Relaxed structures: MgCdZnS3

In MgCdZnS3, every S atom was replaced by O, Se or Te. Each began in the structure of MgCdZnS3, and the atoms and the lattice relaxed within its symmetry.

MgCdZnS3 (R3m), relaxed in HSE06 (our DFT code):
{"group": "R3m", "cell": {"a": 4.001, "c": 29.465}, "sites": [["Cd", "3a", 0, 0, 0.7757], ["Mg", "3a", 0, 0, 0.5587], ["S", "3a", 0, 0, 0.4756], ["S", "3a", 0, 0, 0.6894], ["S", "3a", 0, 0, 0.9188], ["Zn", "3a", 0, 0, 0.9984]]}

MgCdZnS3 (R3m), relaxed in AM05 (VASP):
{"group": "R3m", "cell": {"a": 3.98, "c": 29.354}, "sites": [["Cd", "3a", 0, 0, 0.2247], ["Mg", "3a", 0, 0, 0.4412], ["S", "3a", 0, 0, 0.0806], ["S", "3a", 0, 0, 0.3108], ["S", "3a", 0, 0, 0.5247], ["Zn", "3a", 0, 0, 0.0013]]}

MgCdZnS3 (R3m), relaxed in r2SCAN+rVV10 (our DFT code):
{"group": "R3m", "cell": {"a": 3.967, "c": 29.387}, "sites": [["Cd", "3a", 0, 0, 0.2249], ["Mg", "3a", 0, 0, 0.4412], ["S", "3a", 0, 0, 0.0806], ["S", "3a", 0, 0, 0.3109], ["S", "3a", 0, 0, 0.5241], ["Zn", "3a", 0, 0, 0.0015]]}

MgCdZnS3 (R3m), relaxed in r2SCAN-L (VASP):
{"group": "R3m", "cell": {"a": 3.977, "c": 29.45}, "sites": [["Cd", "3a", 0, 0, 0.2248], ["Mg", "3a", 0, 0, 0.4411], ["S", "3a", 0, 0, 0.0811], ["S", "3a", 0, 0, 0.3112], ["S", "3a", 0, 0, 0.5235], ["Zn", "3a", 0, 0, 0.0017]]}

MgCdZnS3 (R3m), relaxed in HSEsol (our DFT code):
{"group": "R3m", "cell": {"a": 3.96, "c": 29.212}, "sites": [["Cd", "3a", 0, 0, 0.2246], ["Mg", "3a", 0, 0, 0.4414], ["S", "3a", 0, 0, 0.0808], ["S", "3a", 0, 0, 0.3106], ["S", "3a", 0, 0, 0.5247], ["Zn", "3a", 0, 0, 0.0013]]}

MgCdZnS3 (R3m), relaxed in LDA (SIESTA):
{"group": "R3m", "cell": {"a": 3.945, "c": 29.183}, "sites": [["Cd", "3a", 0, 0, 0.225], ["Mg", "3a", 0, 0, 0.4414], ["S", "3a", 0, 0, 0.0804], ["S", "3a", 0, 0, 0.3106], ["S", "3a", 0, 0, 0.525], ["Zn", "3a", 0, 0, 0.001]]}

MgCdZnO3 (R3m), relaxed in PBEsol (our DFT code):
{"group": "R3m", "cell": {"a": 3.338, "c": 24.566}, "sites": [["Cd", "3a", 0, 0, 0.7759], ["Mg", "3a", 0, 0, 0.5608], ["O", "3a", 0, 0, 0.481], ["O", "3a", 0, 0, 0.6862], ["O", "3a", 0, 0, 0.9166], ["Zn", "3a", 0, 0, 0.9961]]}

MgCdZnO3 (R3m), relaxed in r2SCAN (our DFT code):
{"group": "R3m", "cell": {"a": 3.339, "c": 24.626}, "sites": [["Cd", "3a", 0, 0, 0.224], ["Mg", "3a", 0, 0, 0.4393], ["O", "3a", 0, 0, 0.0835], ["O", "3a", 0, 0, 0.3138], ["O", "3a", 0, 0, 0.5186], ["Zn", "3a", 0, 0, 0.0041]]}

MgCdZnO3 (R3m), relaxed in r2SCAN+rVV10 (our DFT code):
{"group": "R3m", "cell": {"a": 3.326, "c": 24.582}, "sites": [["Cd", "3a", 0, 0, 0.2242], ["Mg", "3a", 0, 0, 0.4393], ["O", "3a", 0, 0, 0.0834], ["O", "3a", 0, 0, 0.3138], ["O", "3a", 0, 0, 0.5185], ["Zn", "3a", 0, 0, 0.0041]]}

MgCdZnO3 (R3m), relaxed in HSEsol (our DFT code):
{"group": "R3m", "cell": {"a": 3.32, "c": 24.359}, "sites": [["Cd", "3a", 0, 0, 0.7764], ["Mg", "3a", 0, 0, 0.5605], ["O", "3a", 0, 0, 0.4807], ["O", "3a", 0, 0, 0.6865], ["O", "3a", 0, 0, 0.9164], ["Zn", "3a", 0, 0, 0.9961]]}

MgCdZnSe3 (R3m), relaxed in HSE06 (our DFT code):
{"group": "R3m", "cell": {"a": 4.192, "c": 30.939}, "sites": [["Cd", "3a", 0, 0, 0.2244], ["Mg", "3a", 0, 0, 0.4416], ["Se", "3a", 0, 0, 0.081], ["Se", "3a", 0, 0, 0.3102], ["Se", "3a", 0, 0, 0.5249], ["Zn", "3a", 0, 0, 0.0012]]}

MgCdZnSe3 (R3m), relaxed in r2SCAN+rVV10 (our DFT code):
{"group": "R3m", "cell": {"a": 4.153, "c": 30.814}, "sites": [["Cd", "3a", 0, 0, 0.2249], ["Mg", "3a", 0, 0, 0.4416], ["Se", "3a", 0, 0, 0.0805], ["Se", "3a", 0, 0, 0.3104], ["Se", "3a", 0, 0, 0.5247], ["Zn", "3a", 0, 0, 0.0011]]}

MgCdZnSe3 (R3m), relaxed in HSEsol (our DFT code):
{"group": "R3m", "cell": {"a": 4.146, "c": 30.648}, "sites": [["Cd", "3a", 0, 0, 0.2247], ["Mg", "3a", 0, 0, 0.4417], ["Se", "3a", 0, 0, 0.0806], ["Se", "3a", 0, 0, 0.3102], ["Se", "3a", 0, 0, 0.5253], ["Zn", "3a", 0, 0, 0.0009]]}

MgCdZnTe3 (R3m), relaxed in HSE06 (our DFT code):
{"group": "R3m", "cell": {"a": 4.509, "c": 33.421}, "sites": [["Cd", "3a", 0, 0, 0.2246], ["Mg", "3a", 0, 0, 0.4425], ["Te", "3a", 0, 0, 0.0803], ["Te", "3a", 0, 0, 0.3093], ["Te", "3a", 0, 0, 0.5262], ["Zn", "3a", 0, 0, 0.0004]]}

MgCdZnTe3 (R3m), relaxed in AM05 (VASP):
{"group": "R3m", "cell": {"a": 4.486, "c": 33.286}, "sites": [["Cd", "3a", 0, 0, 0.2249], ["Mg", "3a", 0, 0, 0.4426], ["Te", "3a", 0, 0, 0.0797], ["Te", "3a", 0, 0, 0.3094], ["Te", "3a", 0, 0, 0.5266], ["Zn", "3a", 0, 0, 0.0001]]}

MgCdZnTe3 (R3m), relaxed in r2SCAN+rVV10 (our DFT code):
{"group": "R3m", "cell": {"a": 4.47, "c": 33.279}, "sites": [["Cd", "3a", 0, 0, 0.7749], ["Mg", "3a", 0, 0, 0.5575], ["Te", "3a", 0, 0, 0.4739], ["Te", "3a", 0, 0, 0.6905], ["Te", "3a", 0, 0, 0.9202], ["Zn", "3a", 0, 0, 0.9997]]}

MgCdZnTe3 (R3m), relaxed in r2SCAN-L (VASP):
{"group": "R3m", "cell": {"a": 4.492, "c": 33.397}, "sites": [["Cd", "3a", 0, 0, 0.2248], ["Mg", "3a", 0, 0, 0.4423], ["Te", "3a", 0, 0, 0.0804], ["Te", "3a", 0, 0, 0.3097], ["Te", "3a", 0, 0, 0.5255], ["Zn", "3a", 0, 0, 0.0007]]}

MgCdZnTe3 (R3m), relaxed in HSEsol (our DFT code):
{"group": "R3m", "cell": {"a": 4.456, "c": 33.094}, "sites": [["Cd", "3a", 0, 0, 0.2249], ["Mg", "3a", 0, 0, 0.4426], ["Te", "3a", 0, 0, 0.0799], ["Te", "3a", 0, 0, 0.3093], ["Te", "3a", 0, 0, 0.5266], ["Zn", "3a", 0, 0, 0.0001]]}

MgCdZnTe3 (R3m), relaxed in LDA (SIESTA):
{"group": "R3m", "cell": {"a": 4.452, "c": 32.986}, "sites": [["Cd", "3a", 0, 0, 0.7751], ["Mg", "3a", 0, 0, 0.5574], ["Te", "3a", 0, 0, 0.4732], ["Te", "3a", 0, 0, 0.6908], ["Te", "3a", 0, 0, 0.92], ["Zn", "3a", 0, 0, 0.0002]]}

MgCdZnSe3 (R3m), held on the lattice of MgCdZnS3, relaxed in HSE06 (our DFT code):
{"group": "R3m", "cell": {"a": 4.001, "c": 29.466}, "sites": [["Cd", "3a", 0, 0, 0.2251], ["Mg", "3a", 0, 0, 0.4412], ["Se", "3a", 0, 0, 0.0812], ["Se", "3a", 0, 0, 0.3109], ["Se", "3a", 0, 0, 0.5241], ["Zn", "3a", 0, 0, 0.0007]]}

MgCdZnSe3 (R3m), held on the lattice of MgCdZnS3, relaxed in r2SCAN+rVV10 (our DFT code):
{"group": "R3m", "cell": {"a": 3.967, "c": 29.384}, "sites": [["Cd", "3a", 0, 0, 0.7743], ["Mg", "3a", 0, 0, 0.5587], ["Se", "3a", 0, 0, 0.4761], ["Se", "3a", 0, 0, 0.6889], ["Se", "3a", 0, 0, 0.9193], ["Zn", "3a", 0, 0, 0.9993]]}

MgCdZnSe3 (R3m), held on the lattice of MgCdZnS3, relaxed in HSEsol (our DFT code):
{"group": "R3m", "cell": {"a": 3.96, "c": 29.21}, "sites": [["Cd", "3a", 0, 0, 0.2254], ["Mg", "3a", 0, 0, 0.4413], ["Se", "3a", 0, 0, 0.0808], ["Se", "3a", 0, 0, 0.311], ["Se", "3a", 0, 0, 0.5243], ["Zn", "3a", 0, 0, 0.0005]]}
